Relaxed structures: Y5InSe4

Films of Y5InSe4 were cut with (001), (100) or (110) faces. Each has the bulk's composition, and bare surfaces. Indices refer to the conventional cell of the ordered crystal (I4/m). The in-plane lattice was held at the bulk's, and all atoms relaxed.

Y5InSe4 (I4/m), relaxed in PBEsol:
{"group": "I4/m", "cell": {"a": 9.151, "c": 5.781}, "sites": [["In", "2b", 0, 0, 0.5], ["Se", "8h", 0.1015, 0.6996, 0], ["Y", "2a", 0, 0, 0], ["Y", "8h", 0.1006, 0.694, 0.5]]}

Y5InSe4 (I4/m), relaxed in r2SCAN+D3(BJ)-ATM:
{"group": "I4/m", "cell": {"a": 9.246, "c": 5.835}, "sites": [["In", "2b", 0, 0, 0.5], ["Se", "8h", 0.1003, 0.6981, 0], ["Y", "2a", 0, 0, 0], ["Y", "8h", 0.1005, 0.6977, 0.5]]}

The (001) surface of Y5InSe4 (I4/m), 8.7 Å film, relaxed in r2SCAN:
30
Lattice="9.2862 0 0 0 9.2862 0 0 0 18.7816" pbc="T T F"
In 0 0 6.163
Se 5.554 1.86 6.365
Se 1.86 3.733 6.365
Se 7.426 5.554 6.365
Se 3.733 7.426 6.365
Y 2.799 0.933 6.622
Y 8.354 2.799 6.622
Y 4.643 4.643 6.554
Y 0.933 6.488 6.622
Y 6.488 8.354 6.622
Y 0 0 9.391
Se 2.799 0.918 9.391
Y 5.568 1.841 9.391
Se 8.369 2.799 9.391
Y 1.841 3.718 9.391
In 4.643 4.643 9.391
Y 7.446 5.568 9.391
Se 0.918 6.487 9.391
Y 3.718 7.446 9.391
Se 6.487 8.369 9.391
Y 2.799 0.933 12.16
Y 8.354 2.799 12.16
Y 4.643 4.643 12.227
Y 0.933 6.488 12.16
Y 6.488 8.354 12.16
Se 5.554 1.86 12.416
Se 1.86 3.733 12.416
Se 7.426 5.554 12.416
Se 3.733 7.426 12.416
In 0 0 12.618

The (001) surface of Y5InSe4 (I4/m), 8.7 Å film, relaxed in PBEsol:
30
Lattice="9.1509 0 0 0 9.1509 0 0 0 18.7816" pbc="T T F"
In 0 0 6.214
Se 5.495 1.834 6.388
Se 1.834 3.656 6.388
Se 7.317 5.495 6.388
Se 3.656 7.317 6.388
Y 4.575 4.575 6.566
Y 2.799 0.927 6.665
Y 8.224 2.799 6.665
Y 0.927 6.352 6.665
Y 6.352 8.224 6.665
Y 0 0 9.391
Se 2.75 0.916 9.391
Y 5.492 1.787 9.391
Se 8.235 2.75 9.391
Y 1.787 3.659 9.391
In 4.575 4.575 9.391
Y 7.364 5.492 9.391
Se 0.916 6.401 9.391
Y 3.659 7.364 9.391
Se 6.401 8.235 9.391
Y 2.799 0.927 12.117
Y 8.224 2.799 12.117
Y 0.927 6.352 12.117
Y 6.352 8.224 12.117
Y 4.575 4.575 12.216
Se 5.495 1.834 12.394
Se 1.834 3.656 12.394
Se 7.317 5.495 12.394
Se 3.656 7.317 12.394
In 0 0 12.568

The (001) surface of Y5InSe4 (I4/m), 8.7 Å film, relaxed in r2SCAN+D3(BJ)-ATM:
30
Lattice="9.2453 0 0 0 9.2453 0 0 0 18.7816" pbc="T T F"
In 0 0 6.169
Se 5.531 1.852 6.372
Se 1.852 3.714 6.372
Se 7.394 5.531 6.372
Se 3.714 7.394 6.372
Y 2.79 0.93 6.627
Y 8.315 2.79 6.627
Y 4.623 4.623 6.558
Y 0.93 6.455 6.627
Y 6.455 8.315 6.627
Y 0 0 9.391
Se 2.785 0.916 9.391
Y 5.545 1.829 9.391
Se 8.33 2.785 9.391
Y 1.829 3.7 9.391
In 4.623 4.623 9.391
Y 7.416 5.545 9.391
Se 0.916 6.46 9.391
Y 3.7 7.416 9.391
Se 6.46 8.33 9.391
Y 2.79 0.93 12.154
Y 8.315 2.79 12.154
Y 4.623 4.623 12.223
Y 0.93 6.455 12.154
Y 6.455 8.315 12.154
Se 5.531 1.852 12.41
Se 1.852 3.714 12.41
Se 7.394 5.531 12.41
Se 3.714 7.394 12.41
In 0 0 12.612

The (100) surface of Y5InSe4 (I4/m), 9.2 Å film, relaxed in r2SCAN:
20
Lattice="5.859 0 0 0 9.2862 0 0 0 21.2288" pbc="T T F"
Se 0 0.798 6.379
Y 2.93 0.903 6.807
Se 2.93 7.527 7.48
Y 0 7.522 7.573
In 0 4.536 7.792
Y 2.93 4.738 8.358
Y 0 1.846 9.162
Se 2.93 1.873 9.355
Se 0 8.372 10.207
Y 2.93 8.432 10.309
Y 0 5.497 10.92
Se 2.93 5.558 11.022
Se 0 2.77 11.874
Y 2.93 2.797 12.067
Y 0 9.192 12.871
In 2.93 0.108 13.437
Se 0 6.403 13.749
Y 2.93 6.408 13.656
Y 0 3.74 14.422
Se 2.93 3.845 14.85

The (100) surface of Y5InSe4 (I4/m), 9.2 Å film, relaxed in PBEsol:
20
Lattice="5.7814 0 0 0 9.1509 0 0 0 21.2288" pbc="T T F"
Se 0 0.823 6.426
Y 2.891 0.86 6.853
Se 2.891 7.362 7.481
Y 0 7.43 7.604
In 0 4.449 7.826
Y 2.891 4.637 8.412
Y 0 1.775 9.213
Se 2.891 1.853 9.363
Se 0 8.228 10.213
Y 2.891 8.298 10.256
Y 0 5.428 10.973
Se 2.891 5.498 11.016
Se 0 2.723 11.866
Y 2.891 2.8 12.016
Y 0 9.089 12.817
In 2.891 0.127 13.403
Y 2.891 6.296 13.625
Se 0 6.365 13.748
Y 0 3.715 14.376
Se 2.891 3.752 14.803

The (100) surface of Y5InSe4 (I4/m), 9.2 Å film, relaxed in r2SCAN+D3(BJ)-ATM:
20
Lattice="5.8356 0 0 0 9.2453 0 0 0 21.2288" pbc="T T F"
Se 0 0.803 6.383
Y 2.918 0.915 6.812
Se 2.918 7.497 7.487
Y 0 7.49 7.577
In 0 4.509 7.786
Y 2.918 4.714 8.362
Y 0 1.834 9.168
Se 2.918 1.867 9.362
Se 0 8.333 10.208
Y 2.918 8.395 10.311
Y 0 5.473 10.918
Se 2.918 5.535 11.02
Se 0 2.756 11.867
Y 2.918 2.789 12.06
Y 0 9.154 12.866
In 2.918 0.114 13.443
Se 0 6.371 13.742
Y 2.918 6.378 13.652
Y 0 3.708 14.417
Se 2.918 3.82 14.846

The (110) surface of Y5InSe4 (I4/m), 12.9 Å film, relaxed in r2SCAN:
20
Lattice="7.1902 0.0037 0 -2.3899 5.3494 0 0 0 24.7332" pbc="T T F"
Se 4.631 2.069 6.323
Y 3.369 4.714 6.634
Se 1.125 3.711 7.771
Y 2.519 1.125 7.962
In 0.006 0.003 9.015
Y 5.96 2.663 9.027
Y 2.391 4.277 10.425
Se 3.594 1.606 10.496
Y 1.17 0.523 11.721
Se 0.004 3.21 11.689
Y 4.826 2.156 13.012
Se 3.601 4.817 13.045
Se 2.401 1.073 14.238
Y 1.214 3.751 14.309
Y 0.035 0.016 15.706
In 5.989 2.676 15.718
Y 3.477 1.553 16.771
Se 2.481 4.317 16.963
Y 0.236 3.314 18.099
Se 1.365 0.61 18.41

The (110) surface of Y5InSe4 (I4/m), 12.9 Å film, relaxed in PBEsol:
20
Lattice="7.087 0.0001 0 -2.3582 5.2785 0 0 0 24.7332" pbc="T T F"
Se 4.606 2.058 6.399
Y 3.318 4.648 6.692
Se 1.094 3.655 7.817
Y 2.504 1.118 7.999
In 0.011 0.005 9.068
Y 5.874 2.624 9.094
Se 3.541 1.582 10.506
Y 2.334 4.209 10.459
Se -0.006 3.163 11.699
Y 1.171 0.523 11.754
Y 4.737 2.116 12.979
Se 3.556 4.755 13.034
Se 2.367 1.057 14.227
Y 1.216 3.709 14.274
Y 0.034 0.015 15.639
In 5.897 2.634 15.665
Y 3.404 1.521 16.734
Se 2.455 4.263 16.916
Y 0.232 3.27 18.041
Se 1.302 0.582 18.334

The (110) surface of Y5InSe4 (I4/m), 12.9 Å film, relaxed in r2SCAN+D3(BJ)-ATM:
20
Lattice="7.159 0.0026 0 -2.3803 5.3281 0 0 0 24.7332" pbc="T T F"
Se 4.622 2.065 6.335
Y 3.362 4.698 6.644
Se 1.12 3.696 7.78
Y 2.51 1.121 7.97
In 0.007 0.003 9.029
Y 5.936 2.652 9.045
Y 2.378 4.258 10.433
Se 3.578 1.599 10.499
Y 1.167 0.521 11.726
Se 0.003 3.197 11.692
Y 4.802 2.145 13.008
Se 3.586 4.798 13.041
Se 2.391 1.068 14.234
Y 1.211 3.737 14.301
Y 0.033 0.015 15.688
In 5.962 2.663 15.705
Y 3.459 1.545 16.763
Se 2.469 4.299 16.953
Y 0.227 3.297 18.089
Se 1.347 0.602 18.398
